Relaxed structures: SrNiCoSn2

Biaxial strain was applied to SrNiCoSn2 in the (001) plane. Positive strain is tensile. Indices refer to the conventional cell of the ordered crystal (P4/nmm). The atoms and the rest of the lattice relaxed, so that the only stress is the imposed one.

SrNiCoSn2 (P4/nmm), -1% biaxial strain in the (001) plane, relaxed in r2SCAN (VASP):
{"group": "P4/nmm", "origin": 2, "cell": {"a": 4.482, "c": 10.2}, "sites": [["Co", "2c", 0.25, 0.25, 0.3715], ["Ni", "2a", 0.25, 0.75, 0], ["Sn", "2b", 0.25, 0.75, 0.5], ["Sn", "2c", 0.25, 0.25, 0.121], ["Sr", "2c", 0.25, 0.25, 0.7582]]}

SrNiCoSn2 (P4/nmm), -1% biaxial strain in the (001) plane, relaxed in PBEsol (VASP):
{"group": "P4/nmm", "origin": 2, "cell": {"a": 4.447, "c": 10.108}, "sites": [["Co", "2c", 0.25, 0.25, 0.3717], ["Ni", "2a", 0.25, 0.75, 0], ["Sn", "2b", 0.25, 0.75, 0.5], ["Sn", "2c", 0.25, 0.25, 0.1219], ["Sr", "2c", 0.25, 0.25, 0.7586]]}

SrNiCoSn2 (P4/nmm), -0.5% biaxial strain in the (001) plane, relaxed in r2SCAN (VASP):
{"group": "P4/nmm", "origin": 2, "cell": {"a": 4.505, "c": 10.132}, "sites": [["Co", "2c", 0.25, 0.25, 0.3723], ["Ni", "2a", 0.25, 0.75, 0], ["Sn", "2b", 0.25, 0.75, 0.5], ["Sn", "2c", 0.25, 0.25, 0.1208], ["Sr", "2c", 0.25, 0.25, 0.7587]]}

SrNiCoSn2 (P4/nmm), -0.5% biaxial strain in the (001) plane, relaxed in PBEsol (VASP):
{"group": "P4/nmm", "origin": 2, "cell": {"a": 4.47, "c": 10.039}, "sites": [["Co", "2c", 0.25, 0.25, 0.3727], ["Ni", "2a", 0.25, 0.75, 0], ["Sn", "2b", 0.25, 0.75, 0.5], ["Sn", "2c", 0.25, 0.25, 0.1217], ["Sr", "2c", 0.25, 0.25, 0.7592]]}

SrNiCoSn2 (P4/nmm), +0.5% biaxial strain in the (001) plane, relaxed in r2SCAN (VASP):
{"group": "P4/nmm", "origin": 2, "cell": {"a": 4.55, "c": 10.0}, "sites": [["Co", "2c", 0.25, 0.25, 0.374], ["Ni", "2a", 0.25, 0.75, 0], ["Sn", "2b", 0.25, 0.75, 0.5], ["Sn", "2c", 0.25, 0.25, 0.1203], ["Sr", "2c", 0.25, 0.25, 0.7597]]}

SrNiCoSn2 (P4/nmm), +0.5% biaxial strain in the (001) plane, relaxed in PBEsol (VASP):
{"group": "P4/nmm", "origin": 2, "cell": {"a": 4.515, "c": 9.905}, "sites": [["Co", "2c", 0.25, 0.25, 0.3746], ["Ni", "2a", 0.25, 0.75, 0], ["Sn", "2b", 0.25, 0.75, 0.5], ["Sn", "2c", 0.25, 0.25, 0.1212], ["Sr", "2c", 0.25, 0.25, 0.7602]]}

SrNiCoSn2 (P4/nmm), +1% biaxial strain in the (001) plane, relaxed in r2SCAN (VASP):
{"group": "P4/nmm", "origin": 2, "cell": {"a": 4.573, "c": 9.937}, "sites": [["Co", "2c", 0.25, 0.25, 0.3749], ["Ni", "2a", 0.25, 0.75, 0], ["Sn", "2b", 0.25, 0.75, 0.5], ["Sn", "2c", 0.25, 0.25, 0.12], ["Sr", "2c", 0.25, 0.25, 0.7601]]}

SrNiCoSn2 (P4/nmm), +1% biaxial strain in the (001) plane, relaxed in PBEsol (VASP):
{"group": "P4/nmm", "origin": 2, "cell": {"a": 4.537, "c": 9.84}, "sites": [["Co", "2c", 0.25, 0.25, 0.3756], ["Ni", "2a", 0.25, 0.75, 0], ["Sn", "2b", 0.25, 0.75, 0.5], ["Sn", "2c", 0.25, 0.25, 0.121], ["Sr", "2c", 0.25, 0.25, 0.7607]]}

SrNiCoSn2 (P4/nmm), +1% biaxial strain in the (001) plane, other dimensions held, relaxed in r2SCAN (VASP):
{"group": "P4/nmm", "origin": 2, "cell": {"a": 4.573, "c": 10.064}, "sites": [["Co", "2c", 0.25, 0.25, 0.3741], ["Ni", "2a", 0.25, 0.75, 0], ["Sn", "2b", 0.25, 0.75, 0.5], ["Sn", "2c", 0.25, 0.25, 0.1199], ["Sr", "2c", 0.25, 0.25, 0.7597]]}

SrNiCoSn2 (P4/nmm), +1% biaxial strain in the (001) plane, other dimensions held, relaxed in PBEsol (VASP):
{"group": "P4/nmm", "origin": 2, "cell": {"a": 4.537, "c": 9.972}, "sites": [["Co", "2c", 0.25, 0.25, 0.3747], ["Ni", "2a", 0.25, 0.75, 0], ["Sn", "2b", 0.25, 0.75, 0.5], ["Sn", "2c", 0.25, 0.25, 0.1209], ["Sr", "2c", 0.25, 0.25, 0.7603]]}
